Relaxed structures: NbAu3

In NbAu3, every Au atom was replaced by Cu or Ag. Each began in the structure of NbAu3, and the atoms and the lattice relaxed within its symmetry.

NbAu3 (P4/nmm), relaxed in LDA (VASP):
{"group": "P4/nmm", "origin": 2, "cell": {"a": 3.425, "c": 11.542}, "sites": [["Au", "2c", 0.25, 0.25, 0.1875], ["Au", "2c", 0.25, 0.25, 0.4375], ["Au", "2c", 0.25, 0.25, 0.6866], ["Nb", "2c", 0.25, 0.25, 0.9368]]}

NbAu3 (P4/nmm), relaxed in r2SCAN-L (VASP):
{"group": "P4/nmm", "origin": 2, "cell": {"a": 3.499, "c": 11.872}, "sites": [["Au", "2c", 0.25, 0.25, 0.1865], ["Au", "2c", 0.25, 0.25, 0.4376], ["Au", "2c", 0.25, 0.25, 0.6882], ["Nb", "2c", 0.25, 0.25, 0.94]]}

NbCu3 (P4/nmm), relaxed in PBEsol (our DFT code):
{"group": "P4/nmm", "origin": 2, "cell": {"a": 2.66, "c": 14.648}, "sites": [["Cu", "2c", 0.25, 0.25, 0.2209], ["Cu", "2c", 0.25, 0.25, 0.4442], ["Cu", "2c", 0.25, 0.25, 0.667], ["Nb", "2c", 0.25, 0.25, 0.9174]]}

NbCu3 (P4/nmm), relaxed in r2SCAN+SOC (our DFT code):
{"group": "P4/nmm", "origin": 2, "cell": {"a": 2.689, "c": 14.587}, "sites": [["Cu", "2c", 0.25, 0.25, 0.2229], ["Cu", "2c", 0.25, 0.25, 0.4446], ["Cu", "2c", 0.25, 0.25, 0.6657], ["Nb", "2c", 0.25, 0.25, 0.9168]]}

NbCu3 (P4/nmm), relaxed in HSE06 (our DFT code):
{"group": "P4/nmm", "origin": 2, "cell": {"a": 2.669, "c": 15.201}, "sites": [["Cu", "2c", 0.25, 0.25, 0.2168], ["Cu", "2c", 0.25, 0.25, 0.4432], ["Cu", "2c", 0.25, 0.25, 0.6702], ["Nb", "2c", 0.25, 0.25, 0.9208]]}

NbAg3 (P4/nmm), relaxed in r2SCAN (our DFT code) (doubtful: two programs disagree under PBEsol):
{"group": "P4/nmm", "origin": 2, "cell": {"a": 3.423, "c": 12.12}, "sites": [["Ag", "2c", 0.25, 0.25, 0.1941], ["Ag", "2c", 0.25, 0.25, 0.4383], ["Ag", "2c", 0.25, 0.25, 0.6845], ["Nb", "2c", 0.25, 0.25, 0.9461]]}

NbAg3 (P4/nmm), relaxed in PBEsol (our DFT code) (doubtful: two programs disagree under PBEsol):
{"group": "P4/nmm", "origin": 2, "cell": {"a": 3.391, "c": 11.928}, "sites": [["Ag", "2c", 0.25, 0.25, 0.1939], ["Ag", "2c", 0.25, 0.25, 0.4382], ["Ag", "2c", 0.25, 0.25, 0.6844], ["Nb", "2c", 0.25, 0.25, 0.9448]]}

NbAg3 (P4/nmm), relaxed in LDA (VASP):
{"group": "P4/nmm", "origin": 2, "cell": {"a": 3.362, "c": 11.754}, "sites": [["Ag", "2c", 0.25, 0.25, 0.1949], ["Ag", "2c", 0.25, 0.25, 0.4384], ["Ag", "2c", 0.25, 0.25, 0.6838], ["Nb", "2c", 0.25, 0.25, 0.9441]]}

NbAg3 (P4/nmm), relaxed in r2SCAN-L (VASP):
{"group": "P4/nmm", "origin": 2, "cell": {"a": 3.442, "c": 12.222}, "sites": [["Ag", "2c", 0.25, 0.25, 0.1931], ["Ag", "2c", 0.25, 0.25, 0.4382], ["Ag", "2c", 0.25, 0.25, 0.685], ["Nb", "2c", 0.25, 0.25, 0.9467]]}

NbAg3 (P4/nmm), relaxed in r2SCAN+SOC (our DFT code):
{"group": "P4/nmm", "origin": 2, "cell": {"a": 3.422, "c": 12.114}, "sites": [["Ag", "2c", 0.25, 0.25, 0.1942], ["Ag", "2c", 0.25, 0.25, 0.4383], ["Ag", "2c", 0.25, 0.25, 0.6844], ["Nb", "2c", 0.25, 0.25, 0.9459]]}

NbAg3 (P4/nmm), relaxed in HSE06 (our DFT code):
{"group": "P4/nmm", "origin": 2, "cell": {"a": 3.427, "c": 12.249}, "sites": [["Ag", "2c", 0.25, 0.25, 0.1927], ["Ag", "2c", 0.25, 0.25, 0.4379], ["Ag", "2c", 0.25, 0.25, 0.6851], ["Nb", "2c", 0.25, 0.25, 0.9478]]}

NbCu3 (P4/nmm), held on the lattice of NbAu3, relaxed in r2SCAN (our DFT code) (doubtful: two programs disagree under PBEsol):
{"group": "P4/nmm", "origin": 2, "cell": {"a": 3.479, "c": 11.744}, "sites": [["Cu", "2c", 0.25, 0.25, 0.2026], ["Cu", "2c", 0.25, 0.25, 0.439], ["Cu", "2c", 0.25, 0.25, 0.6727], ["Nb", "2c", 0.25, 0.25, 0.9381]]}

NbCu3 (P4/nmm), held on the lattice of NbAu3, relaxed in PBEsol (our DFT code) (doubtful: two programs disagree under PBEsol):
{"group": "P4/nmm", "origin": 2, "cell": {"a": 3.446, "c": 11.63}, "sites": [["Cu", "2c", 0.25, 0.25, 0.2025], ["Cu", "2c", 0.25, 0.25, 0.4391], ["Cu", "2c", 0.25, 0.25, 0.6742], ["Nb", "2c", 0.25, 0.25, 0.9374]]}

NbCu3 (P4/nmm), held on the lattice of NbAu3, relaxed in r2SCAN+SOC (our DFT code):
{"group": "P4/nmm", "origin": 2, "cell": {"a": 3.472, "c": 11.698}, "sites": [["Cu", "2c", 0.25, 0.25, 0.2033], ["Cu", "2c", 0.25, 0.25, 0.4392], ["Cu", "2c", 0.25, 0.25, 0.673], ["Nb", "2c", 0.25, 0.25, 0.9374]]}

NbCu3 (P4/nmm), held on the lattice of NbAu3, relaxed in HSE06 (our DFT code):
{"group": "P4/nmm", "origin": 2, "cell": {"a": 3.462, "c": 11.813}, "sites": [["Cu", "2c", 0.25, 0.25, 0.1979], ["Cu", "2c", 0.25, 0.25, 0.4392], ["Cu", "2c", 0.25, 0.25, 0.6779], ["Nb", "2c", 0.25, 0.25, 0.9431]]}
